Relaxed structures: B2CS

In B2CS, every S atom was replaced by O, Se or Te. Each began in the structure of B2CS, and the atoms and the lattice relaxed within its symmetry.

B2CO (I-42d), relaxed in r2SCAN (our DFT code):
{"group": "I-42d", "cell": {"a": 3.707, "c": 7.471}, "sites": [["B", "8d", 0.2288, 0.75, 0.125], ["C", "4a", 0, 0, 0], ["O", "4b", 0, 0, 0.5]]}

B2CO (I-42d), relaxed in LDA (GPAW):
{"group": "I-42d", "cell": {"a": 3.668, "c": 7.391}, "sites": [["B", "8d", 0.2324, 0.75, 0.125], ["C", "4a", 0, 0, 0], ["O", "4b", 0, 0, 0.5]]}
